Relaxed structures: Mo3ReS6Se2

In Mo3ReS6Se2, one Mo atom in 6 (next to 6 S) was replaced by V or Ta. All runs used one cell of 24 atoms, in which the atoms and the lattice relaxed.

Mo3ReS6Se2 (Imm2), relaxed in r2SCAN+D3(BJ):
{"group": "Imm2", "cell": {"a": 3.213, "b": 24.981, "c": 5.559}, "sites": [["Mo", "2b", 0, 0.5, 0.316], ["Mo", "4d", 0, 0.25, 0.6685], ["Re", "2a", 0, 0, 0.3459], ["S", "4d", 0, 0.0626, 0.6635], ["S", "4d", 0, 0.1893, 0.3353], ["S", "4d", 0, 0.441, 0.6669], ["Se", "4d", 0, 0.3184, 0.3351]]}

Mo3ReS6Se2 (Imm2), relaxed in rVV10:
{"group": "Imm2", "cell": {"a": 3.259, "b": 25.165, "c": 5.642}, "sites": [["Mo", "2a", 0, 0, 0.6854], ["Mo", "4d", 0, 0.25, 0.331], ["Re", "2b", 0, 0.5, 0.6538], ["S", "4d", 0, 0.0596, 0.3343], ["S", "4d", 0, 0.3111, 0.6641], ["S", "4d", 0, 0.4367, 0.3367], ["Se", "4d", 0, 0.1807, 0.6644]]}

Mo3ReS6Se2 (Imm2), relaxed in r2SCAN+D3(BJ)-ATM:
{"group": "Imm2", "cell": {"a": 3.22, "b": 25.253, "c": 5.569}, "sites": [["Mo", "2b", 0, 0.5, 0.3163], ["Mo", "4d", 0, 0.2499, 0.6684], ["Re", "2a", 0, 0, 0.3457], ["S", "4d", 0, 0.0618, 0.6635], ["S", "4d", 0, 0.19, 0.3351], ["S", "4d", 0, 0.4417, 0.6671], ["Se", "4d", 0, 0.3177, 0.335]]}

V substituting for Mo (next to 6 S) in Mo3ReS6Se2 (Imm2), 1 in 6, relaxed in r2SCAN+D3(BJ):
24
Lattice="3.2101 0 -5.5244 3.21 0 5.5244 -1.605 -12.4997 -2.7622" pbc="T T T"
S 1.635 -10.992 -4.6
Mo 1.605 -6.251 -4.606
Se 3.21 -7.96 -3.688
S 3.21 -4.729 -3.686
Re 3.178 0 -3.665
S 3.21 -11.012 -1.871
S 0 -11.014 -1.801
Mo 0 -6.249 -1.844
Mo 3.21 -6.248 -1.843
S 3.24 -1.507 -1.838
S 1.605 -7.771 -0.924
S 4.815 -7.771 -0.924
Se 1.605 -4.537 -0.925
Se 4.815 -4.539 -0.925
Mo 1.605 0 -0.936
V 4.815 0 -0.935
S 1.575 -10.992 0.924
Mo 1.605 -6.251 0.919
S 4.815 -1.488 0.891
S 1.605 -1.486 0.961
Se 3.21 -7.963 1.837
S 3.21 -4.729 1.838
Re 3.242 0 1.859
S 3.18 -1.507 3.686

V substituting for Mo (next to 6 S) in Mo3ReS6Se2 (Imm2), 1 in 6, relaxed in rVV10:
24
Lattice="3.2586 0 -5.6093 3.2586 0 5.6092 -1.6293 -12.576 -2.8046" pbc="T T T"
S 1.662 -11.044 -4.672
Mo 1.63 -6.289 -4.674
Se 3.259 -8.033 -3.741
S 3.259 -4.746 -3.74
Re 3.244 0 -3.717
S 3.258 -11.071 -1.893
Mo 0.001 -6.288 -1.87
Mo 3.259 -6.287 -1.869
S 3.291 -1.532 -1.867
S 0 -11.063 -1.844
Mo 1.629 0 -0.962
V 4.888 0 -0.959
S 1.63 -7.83 -0.935
S 4.888 -7.83 -0.935
Se 1.629 -4.54 -0.937
Se 4.889 -4.543 -0.937
S 1.596 -11.044 0.937
Mo 1.63 -6.288 0.935
S 4.887 -1.505 0.911
S 1.629 -1.513 0.961
Se 3.259 -8.036 1.867
S 3.259 -4.746 1.869
Re 3.272 0 1.892
S 3.225 -1.532 3.742

V substituting for Mo (next to 6 S) in Mo3ReS6Se2 (Imm2), 1 in 6, relaxed in r2SCAN+D3(BJ)-ATM:
24
Lattice="3.215 0 -5.5322 3.215 0 5.5322 -1.6075 -12.6439 -2.7661" pbc="T T T"
S 1.638 -11.136 -4.607
Mo 1.607 -6.324 -4.612
Se 3.215 -8.034 -3.692
S 3.215 -4.802 -3.691
Re 3.191 0 -3.669
S 3.215 -11.161 -1.87
S 0 -11.157 -1.808
Mo 0 -6.321 -1.846
Mo 3.215 -6.32 -1.845
S 3.245 -1.508 -1.841
S 1.608 -7.841 -0.925
S 4.822 -7.842 -0.925
Se 1.607 -4.608 -0.926
Se 4.823 -4.61 -0.926
Mo 1.608 0 -0.941
V 4.822 0 -0.939
S 1.577 -11.136 0.925
Mo 1.608 -6.323 0.92
S 4.822 -1.483 0.896
S 1.607 -1.487 0.958
Se 3.215 -8.036 1.84
S 3.215 -4.803 1.841
Re 3.239 0 1.863
S 3.185 -1.508 3.691

Ta substituting for Mo (next to 6 S) in Mo3ReS6Se2 (Imm2), 1 in 6, relaxed in r2SCAN+D3(BJ):
24
Lattice="3.2183 0 -5.5284 3.2184 0 5.5285 -1.6092 -12.5633 -2.7642" pbc="T T T"
S 1.597 -11.019 -4.63
Mo 1.61 -6.282 -4.61
Se 3.218 -7.994 -3.691
S 3.219 -4.764 -3.691
Re 3.332 0 -3.708
S 0 -10.979 -1.866
S 3.206 -1.544 -1.866
Mo -0.001 -6.28 -1.847
Mo 3.219 -6.281 -1.846
S 3.218 -11.053 -1.74
S 1.608 -7.8 -0.928
S 4.828 -7.8 -0.926
Se 1.609 -4.572 -0.929
Se 4.827 -4.569 -0.926
Mo 1.609 0 -0.899
Ta 4.828 0 -0.902
S 1.622 -11.019 0.898
Mo 1.608 -6.283 0.918
S 1.609 -1.584 0.898
S 4.828 -1.51 1.025
Se 3.218 -7.991 1.835
S 3.217 -4.763 1.837
Re 3.104 0 1.82
S 3.231 -1.544 3.662

Ta substituting for Mo (next to 6 S) in Mo3ReS6Se2 (Imm2), 1 in 6, relaxed in rVV10:
24
Lattice="3.2684 0 -5.611 3.2681 0 5.6109 -1.6341 -12.6449 -2.8054" pbc="T T T"
S 1.623 -11.079 -4.703
Mo 1.635 -6.323 -4.675
Re 3.384 0 -3.771
Se 3.269 -8.07 -3.742
S 3.27 -4.784 -3.742
S 0 -11.034 -1.898
Mo 0 -6.321 -1.87
Mo 3.269 -6.322 -1.87
S 3.257 -1.565 -1.897
S 3.268 -11.111 -1.771
S 1.634 -7.862 -0.937
S 4.904 -7.861 -0.936
Se 1.635 -4.579 -0.94
Se 4.903 -4.575 -0.936
Mo 1.634 0 -0.913
Ta 4.902 0 -0.92
S 1.645 -11.079 0.909
Mo 1.634 -6.324 0.935
S 1.634 -1.611 0.907
S 4.902 -1.534 1.034
Re 3.151 0 1.841
Se 3.269 -8.066 1.866
S 3.268 -4.783 1.868
S 3.279 -1.565 3.714

Ta substituting for Mo (next to 6 S) in Mo3ReS6Se2 (Imm2), 1 in 6, relaxed in r2SCAN+D3(BJ)-ATM:
24
Lattice="3.2238 0 -5.5367 3.2239 0 5.5367 -1.612 -12.6986 -2.7684" pbc="T T T"
S 1.6 -11.154 -4.638
Mo 1.612 -6.35 -4.616
Se 3.224 -8.062 -3.695
S 3.225 -4.833 -3.696
Re 3.337 0 -3.714
S 0 -11.117 -1.869
S 3.212 -1.544 -1.87
Mo -0.001 -6.347 -1.849
Mo 3.224 -6.348 -1.848
S 3.224 -11.189 -1.744
S 1.611 -7.866 -0.928
S 4.836 -7.866 -0.927
Se 1.612 -4.639 -0.93
Se 4.836 -4.636 -0.927
Mo 1.612 0 -0.901
Ta 4.836 0 -0.906
S 1.624 -11.154 0.899
Mo 1.611 -6.351 0.92
S 1.612 -1.581 0.899
S 4.836 -1.509 1.025
Se 3.224 -8.06 1.839
S 3.223 -4.832 1.84
Re 3.111 0 1.823
S 3.236 -1.544 3.667
